Relaxed structures: LaIr2Ga2

In LaIr2Ga2, every La atom was replaced by Sc, Y, Ce or Gd. Each began in the structure of LaIr2Ga2, and the atoms and the lattice relaxed within its symmetry.

LaIr2Ga2 (I4/mmm), relaxed in PBEsol (our DFT code):
{"group": "I4/mmm", "cell": {"a": 4.26, "c": 10.114}, "sites": [["Ga", "4e", 0, 0, 0.3733], ["Ir", "4d", 0, 0.5, 0.25], ["La", "2a", 0, 0, 0]]}

LaIr2Ga2 (I4/mmm), relaxed in AM05+U (VASP):
{"group": "I4/mmm", "cell": {"a": 4.255, "c": 10.108}, "sites": [["Ga", "4e", 0, 0, 0.3732], ["Ir", "4d", 0, 0.5, 0.25], ["La", "2a", 0, 0, 0]]}

LaIr2Ga2 (I4/mmm), relaxed in OFR2 (VASP):
{"group": "I4/mmm", "cell": {"a": 4.272, "c": 10.083}, "sites": [["Ga", "4e", 0, 0, 0.3725], ["Ir", "4d", 0, 0.5, 0.25], ["La", "2a", 0, 0, 0]]}

LaIr2Ga2 (I4/mmm), relaxed in vdW-DF (SIESTA):
{"group": "I4/mmm", "cell": {"a": 4.412, "c": 10.3}, "sites": [["Ga", "4e", 0, 0, 0.3719], ["Ir", "4d", 0, 0.5, 0.25], ["La", "2a", 0, 0, 0]]}

ScIr2Ga2 (I4/mmm), unstable to distortion according to a learned potential, relaxed in AM05+U (VASP):
{"group": "I4/mmm", "cell": {"a": 4.126, "c": 9.786}, "sites": [["Ga", "4e", 0, 0, 0.3796], ["Ir", "4d", 0, 0.5, 0.25], ["Sc", "2a", 0, 0, 0]]}

ScIr2Ga2 (I4/mmm), unstable to distortion according to a learned potential, relaxed in r2SCAN (our DFT code):
{"group": "I4/mmm", "cell": {"a": 4.168, "c": 9.741}, "sites": [["Ga", "4e", 0, 0, 0.378], ["Ir", "4d", 0, 0.5, 0.25], ["Sc", "2a", 0, 0, 0]]}

ScIr2Ga2 (I4/mmm), unstable to distortion according to a learned potential, relaxed in OFR2 (VASP):
{"group": "I4/mmm", "cell": {"a": 4.145, "c": 9.732}, "sites": [["Ga", "4e", 0, 0, 0.379], ["Ir", "4d", 0, 0.5, 0.25], ["Sc", "2a", 0, 0, 0]]}

ScIr2Ga2 (I4/mmm), unstable to distortion according to a learned potential, relaxed in HSE06 (our DFT code):
{"group": "I4/mmm", "cell": {"a": 4.182, "c": 9.687}, "sites": [["Ga", "4e", 0, 0, 0.3763], ["Ir", "4d", 0, 0.5, 0.25], ["Sc", "2a", 0, 0, 0]]}

ScIr2Ga2 (I4/mmm), unstable to distortion according to a learned potential, relaxed in vdW-DF (SIESTA):
{"group": "I4/mmm", "cell": {"a": 4.272, "c": 9.956}, "sites": [["Ga", "4e", 0, 0, 0.3781], ["Ir", "4d", 0, 0.5, 0.25], ["Sc", "2a", 0, 0, 0]]}

YIr2Ga2 (I4/mmm), relaxed in PBEsol (our DFT code):
{"group": "I4/mmm", "cell": {"a": 4.191, "c": 9.916}, "sites": [["Ga", "4e", 0, 0, 0.377], ["Ir", "4d", 0, 0.5, 0.25], ["Y", "2a", 0, 0, 0]]}

YIr2Ga2 (I4/mmm), relaxed in AM05+U (VASP):
{"group": "I4/mmm", "cell": {"a": 4.189, "c": 9.914}, "sites": [["Ga", "4e", 0, 0, 0.3767], ["Ir", "4d", 0, 0.5, 0.25], ["Y", "2a", 0, 0, 0]]}

YIr2Ga2 (I4/mmm), relaxed in r2SCAN (our DFT code):
{"group": "I4/mmm", "cell": {"a": 4.23, "c": 9.907}, "sites": [["Ga", "4e", 0, 0, 0.3751], ["Ir", "4d", 0, 0.5, 0.25], ["Y", "2a", 0, 0, 0]]}

YIr2Ga2 (I4/mmm), relaxed in OFR2 (VASP):
{"group": "I4/mmm", "cell": {"a": 4.201, "c": 9.878}, "sites": [["Ga", "4e", 0, 0, 0.3765], ["Ir", "4d", 0, 0.5, 0.25], ["Y", "2a", 0, 0, 0]]}

YIr2Ga2 (I4/mmm), relaxed in HSE06 (our DFT code):
{"group": "I4/mmm", "cell": {"a": 4.237, "c": 9.883}, "sites": [["Ga", "4e", 0, 0, 0.3736], ["Ir", "4d", 0, 0.5, 0.25], ["Y", "2a", 0, 0, 0]]}

GdIr2Ga2 (I4/mmm), spin-polarized, relaxed in AM05+U (VASP):
{"group": "I4/mmm", "cell": {"a": 4.197, "c": 9.968}, "sites": [["Ga", "4e", 0, 0, 0.3765], ["Gd", "2a", 0, 0, 0], ["Ir", "4d", 0, 0.5, 0.25]]}

GdIr2Ga2 (I4/mmm), spin-polarized, relaxed in r2SCAN (our DFT code):
{"group": "I4/mmm", "cell": {"a": 4.24, "c": 9.949}, "sites": [["Ga", "4e", 0, 0, 0.3747], ["Gd", "2a", 0, 0, 0], ["Ir", "4d", 0, 0.5, 0.25]]}

GdIr2Ga2 (I4/mmm), spin-polarized, relaxed in OFR2 (VASP):
{"group": "I4/mmm", "cell": {"a": 4.206, "c": 9.957}, "sites": [["Ga", "4e", 0, 0, 0.376], ["Gd", "2a", 0, 0, 0], ["Ir", "4d", 0, 0.5, 0.25]]}

GdIr2Ga2 (I4/mmm), spin-polarized, relaxed in HSE06 (our DFT code):
{"group": "I4/mmm", "cell": {"a": 4.25, "c": 9.937}, "sites": [["Ga", "4e", 0, 0, 0.373], ["Gd", "2a", 0, 0, 0], ["Ir", "4d", 0, 0.5, 0.25]]}

ScIr2Ga2 (I4/mmm), held on the lattice of LaIr2Ga2, relaxed in PBEsol (our DFT code):
{"group": "I4/mmm", "cell": {"a": 4.26, "c": 10.114}, "sites": [["Ga", "4e", 0, 0, 0.375], ["Ir", "4d", 0, 0.5, 0.25], ["Sc", "2a", 0, 0, 0]]}

ScIr2Ga2 (I4/mmm), held on the lattice of LaIr2Ga2, relaxed in AM05+U (VASP):
{"group": "I4/mmm", "cell": {"a": 4.255, "c": 10.108}, "sites": [["Ga", "4e", 0, 0, 0.3749], ["Ir", "4d", 0, 0.5, 0.25], ["Sc", "2a", 0, 0, 0]]}

ScIr2Ga2 (I4/mmm), held on the lattice of LaIr2Ga2, relaxed in r2SCAN (our DFT code):
{"group": "I4/mmm", "cell": {"a": 4.305, "c": 10.162}, "sites": [["Ga", "4e", 0, 0, 0.3727], ["Ir", "4d", 0, 0.5, 0.25], ["Sc", "2a", 0, 0, 0]]}

ScIr2Ga2 (I4/mmm), held on the lattice of LaIr2Ga2, relaxed in OFR2 (VASP):
{"group": "I4/mmm", "cell": {"a": 4.272, "c": 10.084}, "sites": [["Ga", "4e", 0, 0, 0.3745], ["Ir", "4d", 0, 0.5, 0.25], ["Sc", "2a", 0, 0, 0]]}

ScIr2Ga2 (I4/mmm), held on the lattice of LaIr2Ga2, relaxed in HSE06 (our DFT code):
{"group": "I4/mmm", "cell": {"a": 4.304, "c": 10.15}, "sites": [["Ga", "4e", 0, 0, 0.3714], ["Ir", "4d", 0, 0.5, 0.25], ["Sc", "2a", 0, 0, 0]]}
